SnPbSSe (Pm)

This crystal was modelled from SnGeSSe (Pm; itself made from GeSe by substitution) by replacing Ge by Pb.

The geometry is from rev-vdW-DF2 (VASP, 500 eV cutoff) under symmetry constraints. Single-point runs followed with the hybrid HSE06@PBE (GPAW), r2SCAN (GPAW) and LDA (GPAW).

Computing times, on virtual CPUs of a shared server
Method | k-points | One run
rev-vdW-DF2 (VASP) | 8×9×3 | not given
LDA (GPAW) | 8×9×3 | 4.1 min on 4 CPUs
r2SCAN (GPAW) | 8×9×3 | 9.3 min on 8 CPUs
HSE06@PBE (GPAW) | 5×5×2 | 4.9 min on 6 CPUs
One run is the wall time to compute the 8-atom cell from scratch, at fixed geometry with those k-points, plus any analysis of its bands, orbitals and charges, which differs between methods.

Spin-orbit coupling is left out of the properties listed below, though the crystal holds Pb. The formation energy's elemental references include the S8 molecule. In rev-vdW-DF2, the conduction edge lies off the points of symmetry and was only roughly located, which at times puts the electron mass 10% or more off. In rev-vdW-DF2, the valence edge lies off the points of symmetry and was only roughly located, which at times puts the hole mass 10% or more off.

{"space_group": "Pm (No. 6)", "abc_angstrom": [4.367, 4.212, 11.725], "angles": [90, 90.25, 90], "sites": [["S", "1b", 0.446, 0.5, 0.1423], ["S", "1b", 0.0316, 0.5, 0.6487], ["Pb", "1a", 0.8797, 0, 0.1195], ["Pb", "1b", 0.4167, 0.5, 0.3751], ["Se", "1a", 0.534, 0, 0.857], ["Se", "1a", 0.9483, 0, 0.3642], ["Sn", "1b", 0.1033, 0.5, 0.8717], ["Sn", "1a", 0.6405, 0, 0.6216]]}

Band gap (eV): rev-vdW-DF2 gives 0.77, HSE06@PBE gives 1.23, r2SCAN gives 1.07, LDA gives 0.68
Formation energy (eV/atom): rev-vdW-DF2 gives −0.548
Volume per atom (Å³): rev-vdW-DF2 gives 26.96
Harmonic-mean electron mass (m_e): rev-vdW-DF2 gives 0.203, r2SCAN gives 0.223, LDA gives 0.197
Harmonic-mean hole mass (m_e): rev-vdW-DF2 gives 0.36, r2SCAN gives 0.34, LDA gives 0.36

In rev-vdW-DF2 the gap is indirect; the valence edge is mainly Se p and S p.

The polar vibrations of monochalcogenides of Ge, Sn or Pb are sensitive to the pseudopotential, the basis and, with a narrow gap or none, the k-mesh. Under one functional, two programs can differ on them by tens of cm⁻¹, and even on whether the cell is stable, so a difference between methods needn't come from the functional. At 0 K, local-orbital LDA in the program CP2K finds no imaginary vibration at the zone centre.